Relaxed structures: TaVMo8Si6

One point defect at a time was put into TaVMo8Si6: Si vacancy (next to 8 Mo and 2 Si); V-on-Si antisite (next to 8 Mo and 2 Si); Si vacancy (next to 8 Mo, 1 Ta and 1 V). The perfect cell has 32 atoms. Its lattice was held, and the atoms relaxed.

TaVMo8Si6 (C2), relaxed in r2SCAN:
{"group": "C2", "cell": {"a": 10.81, "b": 9.641, "c": 4.889, "beta": 116.89}, "sites": [["Mo", "4c", 0.075, 0.2755, 0.324], ["Mo", "4c", 0.075, 0.7245, 0.8259], ["Mo", "4c", 0.2245, 0.425, 0.9736], ["Mo", "4c", 0.2245, 0.575, 0.4755], ["Si", "2a", 0, 0.5, 0], ["Si", "2b", 0, 0.5, 0.5], ["Si", "4c", 0.1676, 0.1676, 0.9033], ["Si", "4c", 0.1676, 0.8324, 0.4316], ["Ta", "2a", 0, 0.0001, 0], ["V", "2b", 0, 0.9999, 0.5]]}

TaVMo8Si6 (C2), relaxed in PBEsol:
{"group": "C2", "cell": {"a": 10.767, "b": 9.607, "c": 4.862, "beta": 116.84}, "sites": [["Mo", "4c", 0.0752, 0.7248, 0.8261], ["Mo", "4c", 0.0752, 0.2752, 0.3243], ["Mo", "4c", 0.2248, 0.4248, 0.9739], ["Mo", "4c", 0.2248, 0.5752, 0.4757], ["Si", "2a", 0, 0.5, 0], ["Si", "2b", 0, 0.5, 0.5], ["Si", "4c", 0.1676, 0.8324, 0.4318], ["Si", "4c", 0.1676, 0.1676, 0.9033], ["Ta", "2a", 0, 0, 0], ["V", "2b", 0, 0, 0.5]]}

TaVMo8Si6 (C2), relaxed in r2SCAN+SOC:
{"group": "C2", "cell": {"a": 10.809, "b": 9.64, "c": 4.89, "beta": 116.89}, "sites": [["Mo", "4c", 0.075, 0.7245, 0.826], ["Mo", "4c", 0.075, 0.2755, 0.3241], ["Mo", "4c", 0.2245, 0.425, 0.9735], ["Mo", "4c", 0.2245, 0.575, 0.4755], ["Si", "2a", 0, 0.5, 0], ["Si", "2b", 0, 0.5, 0.5], ["Si", "4c", 0.1675, 0.1675, 0.9033], ["Si", "4c", 0.1675, 0.8325, 0.4316], ["Ta", "2a", 0, 0, 0], ["V", "2b", 0, 0, 0.5]]}

A neutral Si vacancy (next to 8 Mo and 2 Si) in TaVMo8Si6 (C2), 32-atom cell, relaxed in r2SCAN:
{"group": "C2", "cell": {"a": 10.81, "b": 9.641, "c": 9.778, "beta": 116.89}, "sites": [["Mo", "4c", 0.0737, 0.724, 0.6638], ["Mo", "4c", 0.0744, 0.2757, 0.412], ["Mo", "4c", 0.0744, 0.7253, 0.159], ["Mo", "4c", 0.0745, 0.2734, 0.9133], ["Mo", "4c", 0.2238, 0.575, 0.4871], ["Mo", "4c", 0.2251, 0.427, 0.2343], ["Mo", "4c", 0.2251, 0.4256, 0.7378], ["Mo", "4c", 0.2257, 0.5732, 0.9913], ["Si", "2b", 0, 0.5001, 0.5], ["Si", "4c", 0.0003, 0.4997, 0.2394], ["Si", "4c", 0.1681, 0.8324, 0.4688], ["Si", "4c", 0.1681, 0.1676, 0.7039], ["Si", "4c", 0.1682, 0.8313, 0.9644], ["Si", "4c", 0.1687, 0.1696, 0.1998], ["Ta", "4c", 0.0017, 0.0001, 0.2506], ["V", "2a", 0, 0.9993, 0], ["V", "2b", 0, 0.0009, 0.5]]}

A neutral Si vacancy (next to 8 Mo and 2 Si) in TaVMo8Si6 (C2), 32-atom cell, relaxed in PBEsol:
{"group": "C2", "cell": {"a": 10.767, "b": 9.607, "c": 9.724, "beta": 116.84}, "sites": [["Mo", "4c", 0.0737, 0.7242, 0.6639], ["Mo", "4c", 0.0744, 0.2756, 0.4118], ["Mo", "4c", 0.0745, 0.2736, 0.9135], ["Mo", "4c", 0.0746, 0.7254, 0.1592], ["Mo", "4c", 0.224, 0.5749, 0.4869], ["Mo", "4c", 0.225, 0.4256, 0.738], ["Mo", "4c", 0.2253, 0.4265, 0.2342], ["Mo", "4c", 0.2258, 0.5735, 0.9914], ["Si", "2b", 0, 0.5, 0.5], ["Si", "4c", 0.0003, 0.4997, 0.2378], ["Si", "4c", 0.1682, 0.1677, 0.7037], ["Si", "4c", 0.1682, 0.8313, 0.9647], ["Si", "4c", 0.1683, 0.8322, 0.4687], ["Si", "4c", 0.1687, 0.1695, 0.2], ["Ta", "4c", 0.0017, 0, 0.2506], ["V", "2a", 0, 0.9994, 0], ["V", "2b", 0, 0.0008, 0.5]]}

A neutral V-on-Si antisite (next to 8 Mo and 2 Si) in TaVMo8Si6 (C2), 32-atom cell, relaxed in r2SCAN:
32
Lattice="-4.8205 4.8205 2.4445 4.8205 4.8205 2.4445 0 0 -9.7779" pbc="T T T"
Si 1.606 1.624 -8.466
Si 0.007 4.83 -7.32
Si -1.615 1.617 -6.172
Mo 0.725 2.651 -6.097
Mo -2.165 4.103 -6.111
Mo 2.17 5.537 -6.103
Mo -0.712 6.991 -6.099
Si -0.002 4.821 -4.889
V 4.813 4.821 -4.889
Mo -0.712 2.65 -3.679
Mo 2.17 4.104 -3.675
Mo -2.165 5.538 -3.667
Mo 0.725 6.99 -3.681
Si -1.615 8.024 -3.606
Si 0.007 4.811 -2.458
Si 1.606 8.017 -1.312
Mo 0.704 2.655 -1.25
Mo -2.163 4.109 -1.249
Mo 2.169 5.539 -1.246
Si -3.196 6.425 -1.171
Mo -0.724 6.977 -1.25
Si 3.198 3.206 -1.149
Ta -0.001 0.013 0.004
V -4.813 4.821 0
V -0.007 4.821 0
Ta -0.001 9.628 -0.004
Si 3.198 6.435 1.149
Mo -0.724 2.665 1.25
Si -3.196 3.216 1.171
Mo 2.169 4.102 1.246
Mo -2.163 5.532 1.249
Mo 0.704 6.986 1.25

A neutral V-on-Si antisite (next to 8 Mo and 2 Si) in TaVMo8Si6 (C2), 32-atom cell, relaxed in PBEsol:
32
Lattice="-4.8036 4.8036 2.431 4.8036 4.8036 2.431 0 0 -9.7239" pbc="T T T"
Si 1.603 1.618 -8.421
Si 0.005 4.812 -7.287
Si -1.609 1.612 -6.139
Mo 0.723 2.64 -6.065
Mo -2.16 4.087 -6.078
Mo 2.164 5.518 -6.071
Mo -0.711 6.968 -6.067
Si -0.002 4.804 -4.862
V 4.797 4.804 -4.862
Mo -0.711 2.639 -3.657
Mo 2.164 4.09 -3.653
Mo 0.723 6.967 -3.659
Mo -2.16 5.52 -3.646
Si -1.609 7.995 -3.585
Si 0.005 4.795 -2.437
Si 1.603 7.989 -1.303
Mo 0.706 2.645 -1.237
Mo -2.158 4.092 -1.238
Mo 2.162 5.522 -1.235
Si -3.185 6.406 -1.162
Mo -0.722 6.956 -1.238
Si 3.188 3.195 -1.143
Ta 0 0.011 0.003
V -4.796 4.804 0
V -0.009 4.804 0
Ta 0 9.596 -0.003
Si 3.188 6.413 1.143
Mo -0.722 2.652 1.238
Si -3.185 3.201 1.162
Mo 2.162 4.085 1.235
Mo -2.158 5.516 1.238
Mo 0.706 6.962 1.237

A neutral Si vacancy (next to 8 Mo, 1 Ta and 1 V) in TaVMo8Si6 (C2), 32-atom cell, relaxed in r2SCAN:
31
Lattice="-4.8205 4.8205 2.4445 4.8205 4.8205 2.4445 0 0 -9.7779" pbc="T T T"
Si -0.004 4.808 -7.333
Si -1.612 1.623 -6.183
Mo 0.728 2.642 -6.117
Mo -2.198 4.11 -6.11
Mo 2.174 5.548 -6.121
Mo -0.773 7.044 -6.102
Si -0.021 4.823 -4.893
V -4.759 4.878 -4.89
Mo -0.718 2.653 -3.675
Mo 2.17 4.106 -3.672
Mo -2.192 5.548 -3.676
Mo 0.728 6.989 -3.68
Si -1.578 8.06 -3.644
Si -0.013 4.823 -2.447
Ta 4.811 4.814 -2.441
Si 1.618 8.013 -1.291
Mo 0.683 2.648 -1.229
Mo -2.171 4.085 -1.235
Mo 2.161 5.52 -1.215
Si -3.207 6.43 -1.154
Mo -0.721 6.994 -1.224
Si 3.176 3.177 -1.147
Si 0.007 4.802 0.001
V 4.813 4.82 0.016
Mo -0.731 2.622 1.221
Mo 2.22 4.019 1.239
Mo -2.164 5.508 1.217
Si 3.183 6.412 1.167
Mo 0.702 6.989 1.23
Ta -4.709 4.93 2.487
Si 1.601 8.021 3.609

A neutral Si vacancy (next to 8 Mo, 1 Ta and 1 V) in TaVMo8Si6 (C2), 32-atom cell, relaxed in PBEsol:
31
Lattice="-4.8036 4.8036 2.431 4.8036 4.8036 2.431 0 0 -9.7239" pbc="T T T"
V 0.06 0.06 -7.294
Si -0.004 4.791 -7.293
Si -1.607 1.625 -6.151
Mo 0.733 2.63 -6.084
Mo -2.191 4.104 -6.078
Mo 2.167 5.523 -6.088
Mo -0.782 7.01 -6.069
Si -0.021 4.805 -4.866
Mo -0.716 2.64 -3.654
Mo 2.166 4.092 -3.65
Mo -2.186 5.536 -3.656
Mo 0.724 6.966 -3.66
Si -1.571 8.032 -3.619
Si -0.013 4.806 -2.434
Ta 4.795 4.8 -2.428
Si 1.614 7.988 -1.287
Mo 0.685 2.635 -1.22
Mo -2.165 4.07 -1.228
Mo 2.157 5.504 -1.208
Mo -0.719 6.973 -1.217
Si 3.166 3.169 -1.145
Si -3.194 6.408 -1.145
Si 0.007 4.786 0.001
V 4.797 4.801 0.016
Mo -0.721 2.613 1.212
Mo 2.204 3.993 1.231
Mo -2.16 5.493 1.212
Si 3.168 6.383 1.162
Mo 0.699 6.967 1.223
Ta -4.69 4.913 2.475
Si 1.596 7.987 3.591

A neutral Si vacancy (next to 8 Mo, 1 Ta and 1 V) in TaVMo8Si6 (C2), 32-atom cell, relaxed in r2SCAN+SOC:
31
Lattice="-4.8202 4.8202 2.4448 4.8202 4.8202 2.4448 0 0 -9.779" pbc="T T T"
Si -0.005 4.808 -7.334
Si -1.611 1.623 -6.184
Mo 0.728 2.642 -6.117
Mo -2.198 4.11 -6.11
Mo 2.172 5.547 -6.122
Mo -0.773 7.043 -6.101
Si -0.021 4.823 -4.894
V -4.758 4.879 -4.891
Mo -0.72 2.653 -3.675
Mo 2.17 4.105 -3.672
Mo -2.191 5.548 -3.675
Mo 0.729 6.988 -3.681
Si -1.578 8.06 -3.645
Si -0.013 4.823 -2.448
Ta 4.811 4.813 -2.441
Si 1.617 8.013 -1.291
Mo 0.684 2.648 -1.23
Mo -2.171 4.086 -1.235
Mo 2.161 5.52 -1.215
Si -3.208 6.429 -1.154
Mo -0.722 6.994 -1.224
Si 3.177 3.178 -1.146
Si 0.007 4.802 0.001
V 4.813 4.819 0.016
Mo -0.729 2.622 1.221
Mo 2.219 4.019 1.239
Mo -2.164 5.508 1.217
Si 3.183 6.411 1.168
Mo 0.702 6.987 1.229
Ta -4.709 4.929 2.487
Si 1.601 8.021 3.61
